Orthorhombic MgHgSi2As4 from first principles

This crystal was built from MgHgSi2As4 (I-4) by rearranging the Mg and Si atoms into a pattern of space group Aem2.

Method
We optimised the atoms and lattice with plane-wave PBEsol in VASP, keeping the symmetry. We then ran the hybrid HSE06 (VASP) on the result. For comparison we relaxed it with the machine-learned potential PET-OMAD-S.

Computing times, on virtual CPUs of a shared Intel Xeon server
Method | k-points | One run
PBEsol (VASP) | 4×4×3 | not given
r2SCAN (GPAW) | 4×4×3 | 4.6 min on 8 CPUs
TASK (GPAW) | 4×4×3 | 5.7 min on 8 CPUs
N12-SX (VASP) | 2×2×2 | not given
HSE06 (VASP) | 2×2×2 | not given
PET-OMAD-S | n/a | under 1 s on 1 CPU
One run is the wall time to compute the 16-atom cell from scratch, at fixed geometry with those k-points, plus any analysis of its bands, orbitals and charges, which differs between methods.

Spin-orbit coupling is left out of the properties listed below, though the crystal holds Hg.

Structure
The crystal is orthorhombic (Aem2). Its primitive cell in extended XYZ format, in Å:
16
Lattice="-2.8826 2.8826 5.6179 2.8826 -2.8826 5.6179 5.8668 5.8668 0" pbc="T T T"
Mg 0 0 0.075
Mg 0 0 5.693
Si 2.933 2.933 5.504
Si 2.933 2.933 11.122
Si 3.05 0.167 8.425
Si 2.817 5.7 8.425
As 1.7 -1.182 7.143
As 1.484 4.367 6.915
As 1.656 1.437 9.846
As 4.43 4.21 4.229
As 4.383 1.5 6.915
As 4.166 7.049 7.143
As 1.437 1.656 4.229
As 4.21 4.43 9.846
Hg -0.104 2.779 8.424
Hg 5.971 3.088 8.424

Properties
Band gap (eV): PBEsol gives 0.10, HSE06 gives 0.76
Formation energy (eV/atom): PBEsol gives −0.107, PET-OMAD-S gives −0.113
Volume per atom (Å³): PBEsol gives 23.75, PET-OMAD-S gives 23.67
Bulk modulus (GPa): PET-OMAD-S gives 59

The PBEsol gap is so narrow that the bands may be crossed or inverted.

Stability
At 0 K, PET-OMAD-S finds no imaginary vibration in a supercell of 64 atoms. In PBEsol another ordering, of space group C2, lies 37 meV/atom lower.